Magnetic moments of NaLi3Ni4O8 (C2/m)

The starting structure is that of Li4Ni3SnO8 (P-1), with the Li on one of its sites replaced by Na, and Sn replaced by Ni.

VASP relaxed the atoms and the lattice in PBE+U, with PBE PAW potentials (Li_sv, O, Na_pv, Ni_pv), a 520 eV cutoff, Gaussian smearing of 0.05 eV, U = 6.2 eV on Ni d and 5×5×5 k-points along the computed cell's own vectors. r2SCAN was run once at that geometry, with no U, from the same starting spins. The spins are collinear and spin–orbit coupling is left out, so no moment has an orbital part. An atom's moment is the part within a sphere round it, so the atoms' moments needn't add up to the cell's. In a test, such moments on V to Ni lay typically 0.2 to 0.4 μB from measured ordered moments. In a test, a search of spin orders like the one below ended with antiparallel spins for three in four known antiferromagnets, and with parallel ones for seven in eight ferromagnets.

Computing times, on virtual CPUs of a shared server
Method | k-points | Work | Runs | Total CPU time
PBE+U (VASP) | 5×5×5 | 1 cell of 16 atoms, relaxed | 12 | 7.4 h
r2SCAN (VASP) | 5×5×5 | 1 cell of 16 atoms, fixed geometry | 1 | 52 min
A total includes any relaxation, mostly from another method's geometry, and further runs for band edges, spin states, other properties or references, whose cells and meshes can differ.

In a metal, r2SCAN tends to overstate moments. The PBE+U formation energy is against the pure elements, each relaxed by the same method but with no U on Ni. It includes the fitted corrections of Wang et al. (2021) that the Materials Project uses: −0.687 eV for each O and −2.541 eV for each Ni. In a test on known compounds, such values lay typically 0.05 eV per atom from measured enthalpies, and over 0.18 in one case of ten. It doesn't show whether the crystal is stable against other compounds.

Property | Method and value
Net spin moment of the 16-atom cell | PBE+U gives 4.00 μB, r2SCAN gives 3.99 μB
Formation energy | PBE+U gives −1.472 eV/atom
Volume | PBE+U gives 8.98 Å³ per atom

In PBE+U the state given has parallel spins, and no gap or one of under 0.1 eV. Its spins started with sizes of 3 μB on Ni. The crystal was first relaxed from a start with parallel spins, and two other patterns of signs were then tried at that geometry. The first state is the one given. The nearest other had antiparallel spins that cancel, and lay 6 meV per atom of Ni above it. So small a difference leaves the true order open. The relaxation kept the symmetry of the atoms and their starting spins. Any distortions of under 0.02 Å were then averaged out. The crystal started in the space group P-1 and ended in C2/m.

The crystal is monoclinic, C2/m (No. 12), with a = 10.110 Å, b = 5.866 Å, c = 5.928 Å, β = 125.1°. These and the sites are of the conventional cell, and the computed one has 16 atoms.

Element | Site | Position | Spin moment in PBE+U (μB) | Spin moment in r2SCAN (μB)
Li | 4f | 1/4, 1/4, 1/2 | 0.00 | 0.00
Li | 2c | 0, 0, 1/2 | 0.00 | 0.00
O | 8j | 0.4872, 0.2712, 0.2116 | −0.04 | 0.05
O | 4i | 0.7474, 0, 0.2093 | −0.14 | −0.02
O | 4i | 0.2279, 0, 0.2379 | 0.06 | 0.17
Na | 2d | 0, 1/2, 1/2 | 0.00 | 0.00
Ni | 2a | 0, 0, 0 | 0.06 | −0.03
Ni | 2b | 0, 1/2, 0 | 1.75 | 1.62
Ni | 4e | 1/4, 1/4, 0 | 1.28 | 0.92